Relaxed structures: NbNi2Zn3

In NbNi2Zn3, every Ni atom was replaced by Cu, Pt or Au. Each began in the structure of NbNi2Zn3, and the atoms and the lattice relaxed within its symmetry.

NbNi2Zn3 (P4/mmm), relaxed in AM05 (VASP):
{"group": "P4/mmm", "cell": {"a": 2.832, "c": 9.589}, "sites": [["Nb", "1a", 0, 0, 0], ["Ni", "2g", 0, 0, 0.3515], ["Zn", "1d", 0.5, 0.5, 0.5], ["Zn", "2h", 0.5, 0.5, 0.2005]]}

NbNi2Zn3 (P4/mmm), relaxed in HSE12s (our DFT code):
{"group": "P4/mmm", "cell": {"a": 2.892, "c": 9.472}, "sites": [["Nb", "1a", 0, 0, 0], ["Ni", "2g", 0, 0, 0.3527], ["Zn", "1d", 0.5, 0.5, 0.5], ["Zn", "2h", 0.5, 0.5, 0.2027]]}

NbCu2Zn3 (P4/mmm), relaxed in AM05 (VASP):
{"group": "P4/mmm", "cell": {"a": 2.83, "c": 10.021}, "sites": [["Cu", "2g", 0, 0, 0.3455], ["Nb", "1a", 0, 0, 0], ["Zn", "1d", 0.5, 0.5, 0.5], ["Zn", "2h", 0.5, 0.5, 0.1936]]}

NbCu2Zn3 (P4/mmm), relaxed in r2SCAN+rVV10 (our DFT code):
{"group": "P4/mmm", "cell": {"a": 2.844, "c": 9.942}, "sites": [["Cu", "2g", 0, 0, 0.3467], ["Nb", "1a", 0, 0, 0], ["Zn", "1d", 0.5, 0.5, 0.5], ["Zn", "2h", 0.5, 0.5, 0.1962]]}

NbCu2Zn3 (P4/mmm), relaxed in HSE12s (our DFT code):
{"group": "P4/mmm", "cell": {"a": 2.891, "c": 10.109}, "sites": [["Cu", "2g", 0, 0, 0.3457], ["Nb", "1a", 0, 0, 0], ["Zn", "1d", 0.5, 0.5, 0.5], ["Zn", "2h", 0.5, 0.5, 0.1933]]}

NbCu2Zn3 (P4/mmm), relaxed in HSE06 (our DFT code):
{"group": "P4/mmm", "cell": {"a": 2.887, "c": 10.056}, "sites": [["Cu", "2g", 0, 0, 0.3458], ["Nb", "1a", 0, 0, 0], ["Zn", "1d", 0.5, 0.5, 0.5], ["Zn", "2h", 0.5, 0.5, 0.1937]]}

NbPt2Zn3 (P4/mmm), relaxed in PBEsol (our DFT code):
{"group": "P4/mmm", "cell": {"a": 2.863, "c": 10.615}, "sites": [["Nb", "1a", 0, 0, 0], ["Pt", "2g", 0, 0, 0.34], ["Zn", "1d", 0.5, 0.5, 0.5], ["Zn", "2h", 0.5, 0.5, 0.1821]]}

NbPt2Zn3 (P4/mmm), relaxed in AM05 (VASP):
{"group": "P4/mmm", "cell": {"a": 2.858, "c": 10.633}, "sites": [["Nb", "1a", 0, 0, 0], ["Pt", "2g", 0, 0, 0.3401], ["Zn", "1d", 0.5, 0.5, 0.5], ["Zn", "2h", 0.5, 0.5, 0.1822]]}

NbPt2Zn3 (P4/mmm), relaxed in TM (VASP):
{"group": "P4/mmm", "cell": {"a": 2.865, "c": 10.627}, "sites": [["Nb", "1a", 0, 0, 0], ["Pt", "2g", 0, 0, 0.3401], ["Zn", "1d", 0.5, 0.5, 0.5], ["Zn", "2h", 0.5, 0.5, 0.1816]]}

NbPt2Zn3 (P4/mmm), relaxed in r2SCAN+rVV10 (our DFT code):
{"group": "P4/mmm", "cell": {"a": 2.879, "c": 10.551}, "sites": [["Nb", "1a", 0, 0, 0], ["Pt", "2g", 0, 0, 0.3407], ["Zn", "1d", 0.5, 0.5, 0.5], ["Zn", "2h", 0.5, 0.5, 0.1834]]}

NbPt2Zn3 (P4/mmm), relaxed in HSE12s (our DFT code):
{"group": "P4/mmm", "cell": {"a": 2.89, "c": 10.687}, "sites": [["Nb", "1a", 0, 0, 0], ["Pt", "2g", 0, 0, 0.341], ["Zn", "1d", 0.5, 0.5, 0.5], ["Zn", "2h", 0.5, 0.5, 0.1842]]}

NbPt2Zn3 (P4/mmm), relaxed in HSE06 (our DFT code):
{"group": "P4/mmm", "cell": {"a": 2.893, "c": 10.659}, "sites": [["Nb", "1a", 0, 0, 0], ["Pt", "2g", 0, 0, 0.3405], ["Zn", "1d", 0.5, 0.5, 0.5], ["Zn", "2h", 0.5, 0.5, 0.1832]]}

NbAu2Zn3 (P4/mmm), relaxed in AM05 (VASP):
{"group": "P4/mmm", "cell": {"a": 2.85, "c": 11.372}, "sites": [["Au", "2g", 0, 0, 0.3367], ["Nb", "1a", 0, 0, 0], ["Zn", "1d", 0.5, 0.5, 0.5], ["Zn", "2h", 0.5, 0.5, 0.1722]]}

NbAu2Zn3 (P4/mmm), relaxed in r2SCAN+rVV10 (our DFT code):
{"group": "P4/mmm", "cell": {"a": 2.871, "c": 11.31}, "sites": [["Au", "2g", 0, 0, 0.3373], ["Nb", "1a", 0, 0, 0], ["Zn", "1d", 0.5, 0.5, 0.5], ["Zn", "2h", 0.5, 0.5, 0.1734]]}

NbAu2Zn3 (P4/mmm), relaxed in HSE12s (our DFT code):
{"group": "P4/mmm", "cell": {"a": 2.907, "c": 11.367}, "sites": [["Au", "2g", 0, 0, 0.3371], ["Nb", "1a", 0, 0, 0], ["Zn", "1d", 0.5, 0.5, 0.5], ["Zn", "2h", 0.5, 0.5, 0.1731]]}

NbAu2Zn3 (P4/mmm), relaxed in HSE06 (our DFT code):
{"group": "P4/mmm", "cell": {"a": 2.907, "c": 11.328}, "sites": [["Au", "2g", 0, 0, 0.3368], ["Nb", "1a", 0, 0, 0], ["Zn", "1d", 0.5, 0.5, 0.5], ["Zn", "2h", 0.5, 0.5, 0.1727]]}

NbPt2Zn3 (P4/mmm), held on the lattice of NbNi2Zn3, relaxed in r2SCAN (our DFT code):
{"group": "P4/mmm", "cell": {"a": 2.845, "c": 9.627}, "sites": [["Nb", "1a", 0, 0, 0], ["Pt", "2g", 0, 0, 0.3394], ["Zn", "1d", 0.5, 0.5, 0.5], ["Zn", "2h", 0.5, 0.5, 0.1802]]}

NbPt2Zn3 (P4/mmm), held on the lattice of NbNi2Zn3, relaxed in PBEsol (our DFT code):
{"group": "P4/mmm", "cell": {"a": 2.833, "c": 9.582}, "sites": [["Nb", "1a", 0, 0, 0], ["Pt", "2g", 0, 0, 0.3388], ["Zn", "1d", 0.5, 0.5, 0.5], ["Zn", "2h", 0.5, 0.5, 0.1791]]}

NbPt2Zn3 (P4/mmm), held on the lattice of NbNi2Zn3, relaxed in AM05 (VASP):
{"group": "P4/mmm", "cell": {"a": 2.832, "c": 9.59}, "sites": [["Nb", "1a", 0, 0, 0], ["Pt", "2g", 0, 0, 0.3389], ["Zn", "1d", 0.5, 0.5, 0.5], ["Zn", "2h", 0.5, 0.5, 0.1791]]}

NbPt2Zn3 (P4/mmm), held on the lattice of NbNi2Zn3, relaxed in r2SCAN+rVV10 (our DFT code):
{"group": "P4/mmm", "cell": {"a": 2.839, "c": 9.564}, "sites": [["Nb", "1a", 0, 0, 0], ["Pt", "2g", 0, 0, 0.3396], ["Zn", "1d", 0.5, 0.5, 0.5], ["Zn", "2h", 0.5, 0.5, 0.1802]]}

NbPt2Zn3 (P4/mmm), held on the lattice of NbNi2Zn3, relaxed in HSE12s (our DFT code):
{"group": "P4/mmm", "cell": {"a": 2.894, "c": 9.462}, "sites": [["Nb", "1a", 0, 0, 0], ["Pt", "2g", 0, 0, 0.3407], ["Zn", "1d", 0.5, 0.5, 0.5], ["Zn", "2h", 0.5, 0.5, 0.1814]]}

NbPt2Zn3 (P4/mmm), held on the lattice of NbNi2Zn3, relaxed in HSE06 (our DFT code):
{"group": "P4/mmm", "cell": {"a": 2.893, "c": 9.466}, "sites": [["Nb", "1a", 0, 0, 0], ["Pt", "2g", 0, 0, 0.3403], ["Zn", "1d", 0.5, 0.5, 0.5], ["Zn", "2h", 0.5, 0.5, 0.1805]]}
